Relaxed structures: LaNiO3

The amount of Be in LaNiO3 was varied, by putting it in place of one Ni atom in cells of 40 and 20 atoms. In each cell the atoms and the lattice relaxed.

Be substituting for Ni in LaNiO3 (R-3c), 12.5% Be, spin-polarized, relaxed in r2SCAN:
40
Lattice="-5.433 3.1715 -4.3644 5.4265 3.1698 -4.3575 -0.0018 -6.3181 -4.3441" pbc="T T T"
O -1.239 -2.063 -9.809
La -0.018 0.031 -9.793
O 2.41 -0.014 -9.824
O -1.143 2.219 -9.744
Ni -0.001 -3.138 -8.702
Be -0.089 5.735 -8.532
O 3.988 -3.761 -7.684
La 2.792 -1.582 -7.662
O 1.176 5.366 -7.666
O -1.564 -3.68 -7.624
La -2.795 -1.569 -7.644
O 0.343 -1.546 -7.606
O -5.261 -1.439 -7.574
O -1.482 0.501 -7.62
O 1.189 1.022 -7.626
La 0.014 3.077 -7.573
O -2.428 3.172 -7.557
O 3.926 0.583 -7.543
Ni -2.743 -4.709 -6.557
Ni -2.686 4.764 -6.568
Ni -5.425 0.043 -6.523
Ni 0.006 -0.017 -6.53
O 2.487 -3.122 -5.55
O -1.341 -5.251 -5.525
O -3.933 -0.499 -5.496
La -2.758 1.645 -5.452
O -0.309 1.563 -5.479
La 2.735 1.602 -5.462
O 1.509 3.725 -5.511
O -3.874 3.891 -5.486
La 0.02 -3.217 -5.442
O -1.14 -1.06 -5.444
O 1.5 -0.472 -5.445
O 5.233 1.652 -5.45
Ni -2.701 -1.565 -4.376
Ni 2.716 -1.565 -4.362
O 1.166 -2.143 -3.292
O -2.461 0.08 -3.305
O 1.279 2.095 -3.308
La -0.006 0.018 -3.248

Be substituting for Ni in LaNiO3 (R-3c), 12.5% Be, spin-polarized, relaxed in PBEsol (doubtful):
40
Lattice="-5.377 3.13 -4.3131 5.3768 3.1311 -4.312 -0.0011 -6.2511 -4.3052" pbc="T T T"
O -1.209 -2.092 -9.688
La -0.01 0.018 -9.688
O 2.425 0.013 -9.703
O -1.171 2.171 -9.631
Ni 0.002 -3.114 -8.618
Be -0.055 5.79 -8.478
O -1.49 -3.655 -7.555
O 3.966 -3.742 -7.597
La -2.772 -1.568 -7.562
La 2.765 -1.581 -7.573
O 1.204 1.014 -7.565
O 1.204 5.339 -7.577
O 0.325 -1.562 -7.549
O -5.233 -1.469 -7.507
O -1.492 0.516 -7.547
O 3.874 0.596 -7.494
O -2.422 3.097 -7.498
La 0.023 3.085 -7.508
Ni -2.708 -4.667 -6.485
Ni 0.004 -0.021 -6.463
Ni -2.664 4.702 -6.491
O 2.473 -3.067 -5.462
O -1.322 -5.259 -5.449
La 0.008 -3.208 -5.389
O -1.159 -1.059 -5.369
O -3.874 -0.539 -5.419
O 1.511 -0.494 -5.383
La -2.728 1.624 -5.398
O -0.288 1.575 -5.412
La 2.726 1.588 -5.405
O 5.217 1.626 -5.398
O 1.456 3.678 -5.431
O -3.879 3.839 -5.416
Ni -2.677 -1.555 -4.328
Ni 2.69 -1.552 -4.319
O 1.199 -2.126 -3.28
O -2.458 0.027 -3.276
O 1.24 2.107 -3.282
La -0.005 0.009 -3.22
Ni 0.007 -3.102 -2.145
